Mn4Ir2Rh4Pt2Al3Ga (Fmm2)

This crystal was modelled from Mn2IrCo2PtAl2 (P-4m2) by replacing Co by Rh, then rearranging the Rh and Ir atoms into a pattern of space group P-4m2, then replacing 25% of the Al by Ga in an ordered pattern.

How was it computed?
The geometry is from PBEsol (our DFT code, 420 eV cutoff) under symmetry constraints. Single-point runs followed with the hybrid HSE06 (our DFT code).

Computing times, on virtual CPUs of a shared AMD EPYC server
Method | k-points | One run
PBEsol (our DFT code) | 6×6×6 | 3.9 min on 2 CPUs
r2SCAN (VASP) | 6×6×6 | not given
HSE06 (our DFT code) | 6×6×6 | 3.5 min on 16 CPUs
PBEsol+DMFT (w2dynamics) | 6×6×6 | not given
One run is the wall time to compute the 16-atom cell from scratch, at fixed geometry with those k-points, plus any analysis of its bands, orbitals and charges, which differs between methods. DMFT's k-points and times are for primitive cells, which can have fewer atoms, and one run covers its bands and all the iterations of its loop.

The formation energy's elemental references include antiferromagnetic fcc Mn. HSE06 tends to make a metal's bands too wide and its moments too large, so a GGA is often nearer to measurement. The density of states is a broadened average over interpolated bands, and can be 20% or more from the value at the Fermi level itself. The spins were started parallel, and another order may lie lower. The k-mesh alone can make changes of about 3% in the density of states, so its trend here is hardly resolved.

What does the calculation predict?
Formation energy (eV/atom): PBEsol gives −0.572
Spin moment per atom (μB): PBEsol gives 1.11, HSE06 gives 1.18
Volume per atom (Å³): PBEsol gives 13.59
Density of states within 0.4 eV of E_F (states/eV per atom): PBEsol gives 0.39, HSE06 gives 0.13

It has no band gap in PBEsol. It has none in HSE06 either. Dynamical mean-field theory (PBEsol+DMFT in w2dynamics; U = 6 eV and J = 0.76 eV on Mn d; U = 4.5 eV and J = 0.67 eV on Rh d) describes the paramagnet at 600 K. Such results depend on U and J. The paramagnet is a bad metal, in which d electrons of Mn scatter too strongly to form quasiparticles, so it has no mass enhancement. It has unscreened d moments of up to 3.9 μB.

What is known of its stability?
At 0 K, the machine-learned potential SevenNet-0 finds almost no stiffness against one strain.

Where are the atoms?
The crystal is orthorhombic (Fmm2). Its primitive cell in POSCAR format:
Mn4Ir2Rh4Pt2Al3Ga
1.0
4.2468 4.2486 0
4.2468 -4.2486 0
-4.2468 0 -6.0235
Ga Al Mn Rh Ir Pt
1 3 4 4 2 2
Direct
0.3706 0.8706 0.2413
0.8718 0.3718 0.2436
0.1283 0.1283 0.7566
0.6283 0.6283 0.7566
0.6277 0.1277 0.7554
0.1268 0.6268 0.7536
0.8728 0.8728 0.2456
0.3728 0.3728 0.2456
0.9991 0.0003 0.9994
0.5003 0.4991 0.9994
0.9992 0.4992 0.9994
0.5002 0.0002 0.9994
0.7506 0.2506 0.5008
0.2502 0.7502 0.5008
0.7514 0.7499 0.5013
0.2499 0.2514 0.5013